Relaxed structures: RuSi

Biaxial strain was applied to RuSi in the (111) plane. Positive strain is tensile. The atoms and the rest of the lattice relaxed, so that the only stress is the imposed one.

RuSi (P213), relaxed in GAM (VASP):
{"group": "P2_13", "cell": {"a": 4.631}, "sites": [["Ru", "4a", 0.1086, 0.1086, 0.1086], ["Si", "4a", 0.0937, 0.5937, 0.9063]]}

RuSi (P213), -1% biaxial strain in the (111) plane, relaxed in r2SCAN (VASP):
{"group": "R3", "cell": {"a": 6.592, "c": 8.206}, "sites": [["Ru", "3a", 0, 0, 0.1202], ["Ru", "9b", 0.087, 0.6747, 0.2938], ["Si", "3a", 0, 0, 0.4118], ["Si", "9b", 0.0488, 0.2737, 0.8622]]}

RuSi (P213), -1% biaxial strain in the (111) plane, relaxed in PBEsol (Quantum ESPRESSO):
{"group": "R3", "cell": {"a": 6.564, "c": 8.173}, "sites": [["Ru", "3a", 0, 0, 0.1186], ["Ru", "9b", 0.088, 0.6768, 0.2944], ["Si", "3a", 0, 0, 0.4112], ["Si", "9b", 0.048, 0.2733, 0.8624]]}

RuSi (P213), -1% biaxial strain in the (111) plane, relaxed in GAM (VASP):
{"group": "R3", "cell": {"a": 6.484, "c": 8.082}, "sites": [["Ru", "3a", 0, 0, 0.1093], ["Ru", "9b", 0.0943, 0.6893, 0.2975], ["Si", "3a", 0, 0, 0.4064], ["Si", "9b", 0.0412, 0.2692, 0.864]]}

RuSi (P213), -2% biaxial strain in the (111) plane, relaxed in r2SCAN (VASP):
{"group": "R3", "cell": {"a": 6.526, "c": 8.261}, "sites": [["Ru", "3a", 0, 0, 0.1197], ["Ru", "9b", 0.0876, 0.6768, 0.2946], ["Si", "3a", 0, 0, 0.4113], ["Si", "9b", 0.0478, 0.2723, 0.8618]]}

RuSi (P213), -2% biaxial strain in the (111) plane, relaxed in PBEsol (Quantum ESPRESSO):
{"group": "R3", "cell": {"a": 6.497, "c": 8.234}, "sites": [["Ru", "3a", 0, 0, 0.1183], ["Ru", "9b", 0.0887, 0.6787, 0.2951], ["Si", "3a", 0, 0, 0.4107], ["Si", "9b", 0.047, 0.2721, 0.8619]]}

RuSi (P213), -2% biaxial strain in the (111) plane, relaxed in GAM (VASP):
{"group": "R3", "cell": {"a": 6.419, "c": 8.148}, "sites": [["Ru", "3a", 0, 0, 0.1097], ["Ru", "9b", 0.0944, 0.6902, 0.2979], ["Si", "3a", 0, 0, 0.4065], ["Si", "9b", 0.0406, 0.2675, 0.8634]]}

RuSi (P213), -3% biaxial strain in the (111) plane, relaxed in r2SCAN (VASP):
{"group": "R3", "cell": {"a": 6.459, "c": 8.322}, "sites": [["Ru", "3a", 0, 0, 0.1193], ["Ru", "9b", 0.0883, 0.6789, 0.2953], ["Si", "3a", 0, 0, 0.4108], ["Si", "9b", 0.0467, 0.2708, 0.8614]]}

RuSi (P213), -3% biaxial strain in the (111) plane, relaxed in PBEsol (Quantum ESPRESSO):
{"group": "R3", "cell": {"a": 6.431, "c": 8.3}, "sites": [["Ru", "3a", 0, 0, 0.1179], ["Ru", "9b", 0.0894, 0.6807, 0.2958], ["Si", "3a", 0, 0, 0.4103], ["Si", "9b", 0.0461, 0.2707, 0.8615]]}

RuSi (P213), -3% biaxial strain in the (111) plane, relaxed in GAM (VASP):
{"group": "R3", "cell": {"a": 6.353, "c": 8.218}, "sites": [["Ru", "3a", 0, 0, 0.11], ["Ru", "9b", 0.0946, 0.6912, 0.2983], ["Si", "3a", 0, 0, 0.4067], ["Si", "9b", 0.04, 0.2659, 0.8628]]}

RuSi (P213), -3% biaxial strain in the (111) plane, relaxed in LDA (GPAW):
{"group": "R3", "cell": {"a": 6.402, "c": 8.264}, "sites": [["Ru", "3a", 0, 0, 0.1177], ["Ru", "9b", 0.0895, 0.6809, 0.2959], ["Si", "3a", 0, 0, 0.4106], ["Si", "9b", 0.0463, 0.2708, 0.8614]]}

RuSi (P213), -3% biaxial strain in the (111) plane, other dimensions held, relaxed in r2SCAN (VASP):
{"group": "R3", "cell": {"a": 6.459, "c": 8.155}, "sites": [["Ru", "3a", 0, 0, 0.1169], ["Ru", "9b", 0.0894, 0.6802, 0.2954], ["Si", "3a", 0, 0, 0.4102], ["Si", "9b", 0.0463, 0.2714, 0.8622]]}

RuSi (P213), -3% biaxial strain in the (111) plane, other dimensions held, relaxed in PBEsol (Quantum ESPRESSO):
{"group": "R3", "cell": {"a": 6.431, "c": 8.12}, "sites": [["Ru", "3a", 0, 0, 0.1156], ["Ru", "9b", 0.0904, 0.6819, 0.2958], ["Si", "3a", 0, 0, 0.4097], ["Si", "9b", 0.0457, 0.2713, 0.8624]]}

RuSi (P213), -3% biaxial strain in the (111) plane, other dimensions held, relaxed in GAM (VASP):
{"group": "R3", "cell": {"a": 6.353, "c": 8.022}, "sites": [["Ru", "3a", 0, 0, 0.1088], ["Ru", "9b", 0.0949, 0.691, 0.298], ["Si", "3a", 0, 0, 0.4061], ["Si", "9b", 0.0403, 0.2676, 0.8637]]}
